Nd2CoSiGe (C2/m)

The starting structure is that of Tb2RuGe2 (C2/m), with Tb replaced by Nd, Ru replaced by Co, and the Ge on one of its sites replaced by Si.

VASP relaxed the atoms and the lattice in PBE, with PBE PAW potentials (Si, Co, Ge_d, Nd_3), a 520 eV cutoff, Gaussian smearing of 0.1 eV and 7×7×3 k-points along the computed cell's own vectors. The spins are collinear and spin–orbit coupling is left out, so no moment has an orbital part. An atom's moment is the part within a sphere round it, so the atoms' moments needn't add up to the cell's.

Computing times, on virtual CPUs of a shared server
Method | k-points | Work | Runs | Total CPU time
PBE (VASP) | 7×7×3 | 1 cell of 10 atoms, relaxed | 8 | 9.4 h
A total includes any relaxation, mostly from another method's geometry, and further runs for band edges, spin states, other properties or references, whose cells and meshes can differ.

The 4f electrons of Nd are frozen in the core, as in Nd³⁺, so no computed moment includes theirs. By Hund's rules the free ion has 3.27 μB, from spin and orbit together, and a crystal's field can lower that. The PBE formation energy is against the pure elements, each relaxed by the same method, and has no fitted corrections. In a test on known compounds, such values lay typically 0.05 eV per atom from measured enthalpies, and over 0.18 in one case of ten. It doesn't show whether the crystal is stable against other compounds.

The crystal is monoclinic (C2/m). Its 10-atom cell in POSCAR format:
Nd2CoSiGe
1.0
5.5559 -2.0959 -0.0626
5.5559 2.0959 -0.0626
-5.1163 0 9.1822
Si Co Ge Nd
2 2 2 4
Direct
0.1711 0.1711 0.073
0.8289 0.8289 0.927
0.2252 0.2252 0.8877
0.7748 0.7748 0.1123
0.0057 0.0057 0.3624
0.9943 0.9943 0.6376
0.3179 0.3179 0.3954
0.6821 0.6821 0.6046
0.5041 0.5041 0.163
0.4959 0.4959 0.837

Spin moments in μB, without the 4f electrons of Nd, in the same order of atoms:
PBE: 0.00 0.00 0.00 0.00 0.00 0.00 0.00 0.00 0.00 0.00

Property | Method and value
Net spin moment of the 10-atom cell, without the 4f electrons of Nd | PBE gives 0.00 μB
Formation energy | PBE gives −0.688 eV/atom
Volume | PBE gives 21.25 Å³ per atom

In PBE the state given has no atom with a moment of 0.1 μB or more, and no gap or one of under 0.1 eV. Its spins started with sizes of 2.5 μB on Co. The crystal was first relaxed from a start with parallel spins, and two other patterns of signs were then tried at that geometry. Both ended with much the same moments as the first. An order that wasn't tried may lie lower. The relaxation kept the symmetry of the atoms and their starting spins. Any distortions of under 0.02 Å were then averaged out.